Relaxed structures: LaSi

Films of LaSi with (001) faces were cut to different thicknesses. Each has the bulk's composition, and bare surfaces. The in-plane lattice was held at the bulk's, and all atoms relaxed.

LaSi (Pnma), relaxed in LDA (Quantum ESPRESSO):
{"group": "Pnma", "cell": {"a": 8.304, "b": 3.929, "c": 5.946}, "sites": [["La", "4c", 0.1791, 0.25, 0.1121], ["Si", "4c", 0.0332, 0.25, 0.617]]}

LaSi (Pnma), relaxed in PBE+D3 (CP2K):
{"group": "Pnma", "cell": {"a": 8.437, "b": 3.976, "c": 6.024}, "sites": [["La", "4c", 0.1793, 0.25, 0.1119], ["Si", "4c", 0.0334, 0.25, 0.6172]]}

The (001) surface of LaSi (Pnma), 5.9 Å film, relaxed in LDA (Quantum ESPRESSO):
8
Lattice="8.3047 0 0 0 3.9292 0 0 0 17.3655" pbc="T T F"
La 2.396 2.947 6.532
Si 0.342 0.982 6.974
La 5.759 0.982 7.58
Si 8.113 2.947 8.329
Si 3.96 2.947 9.037
La 1.607 0.982 9.785
Si 4.494 0.982 10.392
La 6.548 2.947 10.833

The (001) surface of LaSi (Pnma), 5.9 Å film, relaxed in PBE+D3 (CP2K):
8
Lattice="8.4379 0 0 0 3.9755 0 0 0 17.3655" pbc="T T F"
La 2.435 2.982 6.482
Si 0.342 0.994 6.952
La 5.855 0.994 7.538
Si 8.243 2.982 8.324
Si 4.024 2.982 9.042
La 1.636 0.994 9.827
Si 4.561 0.994 10.413
La 6.654 2.982 10.884

The (001) surface of LaSi (Pnma), 8.9 Å film, relaxed in LDA (Quantum ESPRESSO):
12
Lattice="8.3047 0 0 0 3.9292 0 0 0 20.3375" pbc="T T F"
La 2.43 2.947 6.564
Si 0.229 0.982 6.667
La 5.648 0.982 7.814
Si 8.052 2.947 8.019
Si 3.874 2.947 9.448
La 1.509 0.982 9.557
La 6.796 2.947 10.781
Si 4.43 0.982 10.889
Si 0.253 0.982 12.319
La 2.657 2.947 12.523
Si 8.075 2.947 13.671
La 5.875 0.982 13.773

The (001) surface of LaSi (Pnma), 8.9 Å film, relaxed in PBE+D3 (CP2K):
12
Lattice="8.4379 0 0 0 3.9755 0 0 0 20.3375" pbc="T T F"
La 2.457 2.982 6.46
Si 0.207 0.994 6.599
La 5.735 0.994 7.761
Si 8.188 2.982 7.986
Si 3.937 2.982 9.44
La 1.539 0.994 9.552
La 6.899 2.982 10.785
Si 4.501 0.994 10.898
Si 0.25 0.994 12.352
La 2.703 2.982 12.577
Si 8.231 2.982 13.738
La 5.981 0.994 13.877

The (001) surface of LaSi (Pnma), 11.9 Å film, relaxed in LDA (Quantum ESPRESSO):
16
Lattice="8.3047 0 0 0 3.9292 0 0 0 23.3095" pbc="T T F"
La 2.44 2.947 6.574
Si 0.259 0.982 6.745
La 5.687 0.982 7.75
Si 8.055 2.947 8.109
Si 3.929 2.947 9.326
La 1.509 0.982 9.606
Si 4.49 0.982 10.716
La 6.848 2.947 10.905
La 2.696 2.947 12.405
Si 0.338 0.982 12.594
La 5.662 0.982 13.703
Si 8.081 2.947 13.983
Si 3.903 2.947 15.2
La 1.535 0.982 15.56
Si 4.411 0.982 16.565
La 6.593 2.947 16.736

The (001) surface of LaSi (Pnma), 11.9 Å film, relaxed in PBE+D3 (CP2K):
16
Lattice="8.4379 0 0 0 3.9755 0 0 0 23.3095" pbc="T T F"
La 2.484 2.982 6.45
Si 0.249 0.994 6.643
La 5.782 0.994 7.691
Si 8.202 2.982 8.035
Si 3.983 2.982 9.301
La 1.54 0.994 9.569
Si 4.554 0.994 10.715
La 6.958 2.982 10.869
La 2.739 2.982 12.441
Si 0.335 0.994 12.594
La 5.759 0.994 13.74
Si 8.202 2.982 14.009
Si 3.983 2.982 15.275
La 1.563 0.994 15.618
Si 4.468 0.994 16.666
La 6.703 2.982 16.86
